Relaxed structures: Cu8Al

In Cu8Al, every Al atom was replaced by Co, Ga or Ag. Each began in the structure of Cu8Al, and the atoms and the lattice relaxed within its symmetry.

Cu8Al (I4/mmm), relaxed in r2SCAN (our DFT code):
{"group": "I4/mmm", "cell": {"a": 7.642, "c": 3.613}, "sites": [["Al", "2a", 0, 0, 0], ["Cu", "8h", 0.1677, 0.1677, 0.5], ["Cu", "8i", 0, 0.3347, 0]]}

Cu8Al (I4/mmm), relaxed in PBEsol (our DFT code):
{"group": "I4/mmm", "cell": {"a": 7.616, "c": 3.602}, "sites": [["Al", "2a", 0, 0, 0], ["Cu", "8h", 0.1678, 0.1678, 0.5], ["Cu", "8i", 0, 0.3347, 0]]}

Cu8Al (I4/mmm), relaxed in optPBE-vdW (VASP):
{"group": "I4/mmm", "cell": {"a": 7.801, "c": 3.669}, "sites": [["Al", "2a", 0, 0, 0], ["Cu", "8h", 0.1671, 0.1671, 0.5], ["Cu", "8i", 0, 0.3343, 0]]}

Cu8Al (I4/mmm), relaxed in HSE06 (our DFT code):
{"group": "I4/mmm", "cell": {"a": 7.761, "c": 3.648}, "sites": [["Al", "2a", 0, 0, 0], ["Cu", "8h", 0.1672, 0.1672, 0.5], ["Cu", "8i", 0, 0.3343, 0]]}

Cu8Co (I4/mmm), spin-polarized, relaxed in optPBE-vdW (VASP):
{"group": "I4/mmm", "cell": {"a": 7.695, "c": 3.659}, "sites": [["Co", "2a", 0, 0, 0], ["Cu", "8h", 0.1654, 0.1654, 0.5], ["Cu", "8i", 0, 0.332, 0]]}

Cu8Ga (I4/mmm), relaxed in optPBE-vdW (VASP):
{"group": "I4/mmm", "cell": {"a": 7.81, "c": 3.684}, "sites": [["Cu", "8h", 0.1681, 0.1681, 0.5], ["Cu", "8i", 0, 0.3354, 0], ["Ga", "2a", 0, 0, 0]]}

Cu8Ga (I4/mmm), relaxed in HSE06 (our DFT code):
{"group": "I4/mmm", "cell": {"a": 7.78, "c": 3.647}, "sites": [["Cu", "8h", 0.1678, 0.1678, 0.5], ["Cu", "8i", 0, 0.3351, 0], ["Ga", "2a", 0, 0, 0]]}

Cu8Ag (I4/mmm), relaxed in PBEsol (our DFT code):
{"group": "I4/mmm", "cell": {"a": 7.706, "c": 3.619}, "sites": [["Ag", "2a", 0, 0, 0], ["Cu", "8h", 0.1726, 0.1726, 0.5], ["Cu", "8i", 0, 0.3385, 0]]}

Cu8Ag (I4/mmm), relaxed in optPBE-vdW (VASP):
{"group": "I4/mmm", "cell": {"a": 7.901, "c": 3.701}, "sites": [["Ag", "2a", 0, 0, 0], ["Cu", "8h", 0.1729, 0.1729, 0.5], ["Cu", "8i", 0, 0.3385, 0]]}

Cu8Ag (I4/mmm), relaxed in HSE06 (our DFT code):
{"group": "I4/mmm", "cell": {"a": 7.867, "c": 3.678}, "sites": [["Ag", "2a", 0, 0, 0], ["Cu", "8h", 0.1726, 0.1726, 0.5], ["Cu", "8i", 0, 0.3383, 0]]}

Cu8Co (I4/mmm), held on the lattice of Cu8Al, spin-polarized, relaxed in r2SCAN (our DFT code):
{"group": "I4/mmm", "cell": {"a": 7.642, "c": 3.613}, "sites": [["Co", "2a", 0, 0, 0], ["Cu", "8h", 0.1667, 0.1667, 0.5], ["Cu", "8i", 0, 0.3335, 0]]}

Cu8Co (I4/mmm), held on the lattice of Cu8Al, spin-polarized, relaxed in PBEsol (our DFT code):
{"group": "I4/mmm", "cell": {"a": 7.616, "c": 3.602}, "sites": [["Co", "2a", 0, 0, 0], ["Cu", "8h", 0.1654, 0.1654, 0.5], ["Cu", "8i", 0, 0.3319, 0]]}

Cu8Co (I4/mmm), held on the lattice of Cu8Al, spin-polarized, relaxed in optPBE-vdW (VASP):
{"group": "I4/mmm", "cell": {"a": 7.802, "c": 3.668}, "sites": [["Co", "2a", 0, 0, 0], ["Cu", "8h", 0.1653, 0.1653, 0.5], ["Cu", "8i", 0, 0.332, 0]]}

Cu8Co (I4/mmm), held on the lattice of Cu8Al, spin-polarized, relaxed in HSE06 (our DFT code):
{"group": "I4/mmm", "cell": {"a": 7.762, "c": 3.647}, "sites": [["Co", "2a", 0, 0, 0], ["Cu", "8h", 0.1673, 0.1673, 0.5], ["Cu", "8i", 0, 0.3337, 0]]}
